Relaxed structures: TiAl3

In TiAl3, one Al atom in 27 (site 2 of 2) was replaced by V, Mo or Ru. All runs used one cell of 36 atoms, in which the atoms and the lattice relaxed.

TiAl3 (I4/mmm), relaxed in HSEsol:
{"group": "I4/mmm", "cell": {"a": 3.794, "c": 8.56}, "sites": [["Al", "2b", 0, 0, 0.5], ["Al", "4d", 0, 0.5, 0.25], ["Ti", "2a", 0, 0, 0]]}

V substituting for Al (site 2 of 2) in TiAl3 (I4/mmm), 1 in 27, relaxed in r2SCAN:
{"group": "I-4m2", "cell": {"a": 11.509, "c": 8.496}, "sites": [["Al", "2b", 0, 0, 0.5], ["Al", "2c", 0, 0.5, 0.25], ["Al", "8g", 0.166, 0.166, 0.5], ["Al", "8g", 0.166, 0.166, 0], ["Al", "8h", 0.1674, 0.3326, 0.75], ["Al", "8i", 0, 0.1658, 0.2424], ["Al", "8i", 0, 0.3325, 0.5013], ["Al", "8i", 0, 0.3345, 0.0004], ["Ti", "2d", 0, 0.5, 0.75], ["Ti", "8h", 0.1654, 0.3346, 0.25], ["Ti", "8i", 0, 0.1647, 0.7555], ["V", "2a", 0, 0, 0]]}

V substituting for Al (site 2 of 2) in TiAl3 (I4/mmm), 1 in 27, relaxed in PBEsol:
{"group": "I-4m2", "cell": {"a": 11.483, "c": 8.483}, "sites": [["Al", "2b", 0, 0, 0.5], ["Al", "2c", 0, 0.5, 0.25], ["Al", "8g", 0.1656, 0.1656, 0], ["Al", "8g", 0.166, 0.166, 0.5], ["Al", "8h", 0.1674, 0.3326, 0.75], ["Al", "8i", 0, 0.1657, 0.2424], ["Al", "8i", 0, 0.3325, 0.5011], ["Al", "8i", 0, 0.3348, 0.0006], ["Ti", "2d", 0, 0.5, 0.75], ["Ti", "8h", 0.1655, 0.3345, 0.25], ["Ti", "8i", 0, 0.1646, 0.7557], ["V", "2a", 0, 0, 0]]}

V substituting for Al (site 2 of 2) in TiAl3 (I4/mmm), 1 in 27, relaxed in HSE06:
{"group": "I-4m2", "cell": {"a": 11.492, "c": 8.522}, "sites": [["Al", "2b", 0, 0, 0.5], ["Al", "2c", 0, 0.5, 0.25], ["Al", "8g", 0.1658, 0.1658, 0.5], ["Al", "8g", 0.1659, 0.1659, 0], ["Al", "8h", 0.1679, 0.3321, 0.75], ["Al", "8i", 0, 0.1656, 0.2407], ["Al", "8i", 0, 0.3324, 0.5022], ["Al", "8i", 0, 0.335, 0.9996], ["Ti", "2d", 0, 0.5, 0.75], ["Ti", "8h", 0.1648, 0.3352, 0.25], ["Ti", "8i", 0, 0.1641, 0.7568], ["V", "2a", 0, 0, 0]]}

V substituting for Al (site 2 of 2) in TiAl3 (I4/mmm), 1 in 27, relaxed in HSEsol:
{"group": "I-4m2", "cell": {"a": 11.426, "c": 8.473}, "sites": [["Al", "2b", 0, 0, 0.5], ["Al", "2c", 0, 0.5, 0.25], ["Al", "8g", 0.1658, 0.1658, 0], ["Al", "8g", 0.1659, 0.1659, 0.5], ["Al", "8h", 0.1678, 0.3322, 0.75], ["Al", "8i", 0, 0.1656, 0.2409], ["Al", "8i", 0, 0.3324, 0.502], ["Al", "8i", 0, 0.3349, 0.9997], ["Ti", "2d", 0, 0.5, 0.75], ["Ti", "8h", 0.1649, 0.3351, 0.25], ["Ti", "8i", 0, 0.1641, 0.7568], ["V", "2a", 0, 0, 0]]}

Mo substituting for Al (site 2 of 2) in TiAl3 (I4/mmm), 1 in 27, relaxed in r2SCAN:
{"group": "I-4m2", "cell": {"a": 11.542, "c": 8.482}, "sites": [["Al", "2b", 0, 0, 0.5], ["Al", "2c", 0, 0.5, 0.25], ["Al", "8g", 0.1657, 0.1657, 0.5], ["Al", "8g", 0.1675, 0.1675, 0], ["Al", "8h", 0.1675, 0.3325, 0.75], ["Al", "8i", 0, 0.1667, 0.2424], ["Al", "8i", 0, 0.3327, 0.5014], ["Al", "8i", 0, 0.3354, 0.0009], ["Mo", "2a", 0, 0, 0], ["Ti", "2d", 0, 0.5, 0.75], ["Ti", "8h", 0.1654, 0.3346, 0.25], ["Ti", "8i", 0, 0.1649, 0.757]]}

Mo substituting for Al (site 2 of 2) in TiAl3 (I4/mmm), 1 in 27, relaxed in PBEsol:
{"group": "I-4m2", "cell": {"a": 11.513, "c": 8.469}, "sites": [["Al", "2a", 0, 0, 0], ["Al", "2d", 0, 0.5, 0.75], ["Al", "8g", 0.1657, 0.1657, 0], ["Al", "8g", 0.1672, 0.1672, 0.5], ["Al", "8h", 0.1674, 0.3326, 0.25], ["Al", "8i", 0, 0.1665, 0.7422], ["Al", "8i", 0, 0.3326, 0.0012], ["Al", "8i", 0, 0.3357, 0.5011], ["Mo", "2b", 0, 0, 0.5], ["Ti", "2c", 0, 0.5, 0.25], ["Ti", "8h", 0.1655, 0.3345, 0.75], ["Ti", "8i", 0, 0.1647, 0.2574]]}

Mo substituting for Al (site 2 of 2) in TiAl3 (I4/mmm), 1 in 27, relaxed in HSE06:
{"group": "I-4m2", "cell": {"a": 11.528, "c": 8.508}, "sites": [["Al", "2a", 0, 0, 0], ["Al", "2d", 0, 0.5, 0.75], ["Al", "8g", 0.1656, 0.1656, 0], ["Al", "8g", 0.1672, 0.1672, 0.5], ["Al", "8h", 0.1679, 0.3321, 0.25], ["Al", "8i", 0, 0.167, 0.7404], ["Al", "8i", 0, 0.3326, 0.0024], ["Al", "8i", 0, 0.336, 0.4999], ["Mo", "2b", 0, 0, 0.5], ["Ti", "2c", 0, 0.5, 0.25], ["Ti", "8h", 0.1649, 0.3351, 0.75], ["Ti", "8i", 0, 0.1641, 0.2583]]}

Mo substituting for Al (site 2 of 2) in TiAl3 (I4/mmm), 1 in 27, relaxed in HSEsol:
{"group": "I-4m2", "cell": {"a": 11.461, "c": 8.459}, "sites": [["Al", "2a", 0, 0, 0], ["Al", "2d", 0, 0.5, 0.75], ["Al", "8g", 0.1657, 0.1657, 0], ["Al", "8g", 0.1672, 0.1672, 0.5], ["Al", "8h", 0.1679, 0.3321, 0.25], ["Al", "8i", 0, 0.1669, 0.7408], ["Al", "8i", 0, 0.3326, 0.0022], ["Al", "8i", 0, 0.3359, 0.5], ["Mo", "2b", 0, 0, 0.5], ["Ti", "2c", 0, 0.5, 0.25], ["Ti", "8h", 0.165, 0.335, 0.75], ["Ti", "8i", 0, 0.1641, 0.2582]]}

Ru substituting for Al (site 2 of 2) in TiAl3 (I4/mmm), 1 in 27, relaxed in r2SCAN:
{"group": "I-4m2", "cell": {"a": 11.515, "c": 8.458}, "sites": [["Al", "2a", 0, 0, 0], ["Al", "2d", 0, 0.5, 0.75], ["Al", "8g", 0.1658, 0.1658, 0], ["Al", "8g", 0.1659, 0.1659, 0.5], ["Al", "8h", 0.1672, 0.3328, 0.25], ["Al", "8i", 0, 0.1663, 0.7382], ["Al", "8i", 0, 0.3322, 0.0002], ["Al", "8i", 0, 0.3371, 0.5004], ["Ru", "2b", 0, 0, 0.5], ["Ti", "2c", 0, 0.5, 0.25], ["Ti", "8h", 0.1662, 0.3338, 0.75], ["Ti", "8i", 0, 0.1642, 0.2582]]}

Ru substituting for Al (site 2 of 2) in TiAl3 (I4/mmm), 1 in 27, relaxed in PBEsol:
{"group": "I-4m2", "cell": {"a": 11.485, "c": 8.451}, "sites": [["Al", "2a", 0, 0, 0], ["Al", "2d", 0, 0.5, 0.75], ["Al", "8g", 0.1655, 0.1655, 0.5], ["Al", "8g", 0.1658, 0.1658, 0], ["Al", "8h", 0.1671, 0.3329, 0.25], ["Al", "8i", 0, 0.1658, 0.7382], ["Al", "8i", 0, 0.3321, 0.9999], ["Al", "8i", 0, 0.3371, 0.5007], ["Ru", "2b", 0, 0, 0.5], ["Ti", "2c", 0, 0.5, 0.25], ["Ti", "8h", 0.1662, 0.3338, 0.75], ["Ti", "8i", 0, 0.1645, 0.2583]]}

Ru substituting for Al (site 2 of 2) in TiAl3 (I4/mmm), 1 in 27, relaxed in HSE06:
{"group": "I-4m2", "cell": {"a": 11.504, "c": 8.475}, "sites": [["Al", "2a", 0, 0, 0], ["Al", "2d", 0, 0.5, 0.75], ["Al", "8g", 0.1658, 0.1658, 0], ["Al", "8g", 0.1661, 0.1661, 0.5], ["Al", "8h", 0.1675, 0.3325, 0.25], ["Al", "8i", 0, 0.1675, 0.7366], ["Al", "8i", 0, 0.3324, 0.0006], ["Al", "8i", 0, 0.3377, 0.4995], ["Ru", "2b", 0, 0, 0.5], ["Ti", "2c", 0, 0.5, 0.25], ["Ti", "8h", 0.1661, 0.3339, 0.75], ["Ti", "8i", 0, 0.1625, 0.2602]]}

Ru substituting for Al (site 2 of 2) in TiAl3 (I4/mmm), 1 in 27, relaxed in HSEsol:
{"group": "I-4m2", "cell": {"a": 11.437, "c": 8.426}, "sites": [["Al", "2b", 0, 0, 0.5], ["Al", "2c", 0, 0.5, 0.25], ["Al", "8g", 0.1658, 0.1658, 0.5], ["Al", "8g", 0.166, 0.166, 0], ["Al", "8h", 0.1675, 0.3325, 0.75], ["Al", "8i", 0, 0.1674, 0.237], ["Al", "8i", 0, 0.3324, 0.5004], ["Al", "8i", 0, 0.3376, 0.9996], ["Ru", "2a", 0, 0, 0], ["Ti", "2d", 0, 0.5, 0.75], ["Ti", "8h", 0.1661, 0.3339, 0.25], ["Ti", "8i", 0, 0.1625, 0.7603]]}
